Pd2Ru2Ni2Ge3 (Amm2)

This crystal was built from Pd2Pt2Ni2Ge3 (Amm2; itself made from Pt2Ge by substitution) by replacing Pt by Ru.

The geometry is from r2SCAN (VASP, 500 eV cutoff) under symmetry constraints. Values from PBEsol (VASP) and the machine-learned potential PET-OMat-S follow a separate relaxation.

Computing times, on virtual CPUs of a shared AMD EPYC server
Method | k-points | One run
r2SCAN (VASP) | 9×6×6 | 2.2 min on 12 CPUs
PBEsol (VASP) | 9×6×6 | 2 min on 4 CPUs
PET-OMat-S | n/a | under 1 s on 1 CPU
One run is the wall time to compute the 9-atom cell from scratch, at fixed geometry with those k-points, plus any analysis of its bands, orbitals and charges, which differs between methods.

The properties listed below are for a state with no moment on Ni. The density of states is a broadened average over interpolated bands, and can be 20% or more from the value at the Fermi level itself.

data_Pd2Ru2Ni2Ge3
_symmetry_space_group_name_H-M 'Amm2'
_symmetry_Int_Tables_number 38
_cell_length_a 3.804
_cell_length_b 10.235
_cell_length_c 6.326
_cell_angle_alpha 90
_cell_angle_beta 90
_cell_angle_gamma 90
loop_
_atom_site_label
_atom_site_fract_x
_atom_site_fract_y
_atom_site_fract_z
Ni1 0 0.1227 0.1324
Ge1 0 0.1676 0.4903
Ge2 0.5 0 0.015
Pd1 0.5 0.2896 0.287
Ru1 0.5 0 0.4106
Ru2 0 0 0.755

At 0 K, PET-OMat-S finds it unstable, with imaginary vibration in a supercell of 72 atoms (down to 36i cm⁻¹).

Method | Formation energy (eV/atom) | Volume per atom (Å³) | Bulk modulus (GPa) | Density of states at E_F (states/eV per atom)
r2SCAN | −0.222 | 13.68 | n/a | 0.75
PBEsol | −0.266 | 13.47 | n/a | 0.77
PET-OMat-S | −0.237 | 14.06 | 171 | n/a

It has no band gap in r2SCAN, and the states at the Fermi level are mainly Ru d and Ni d.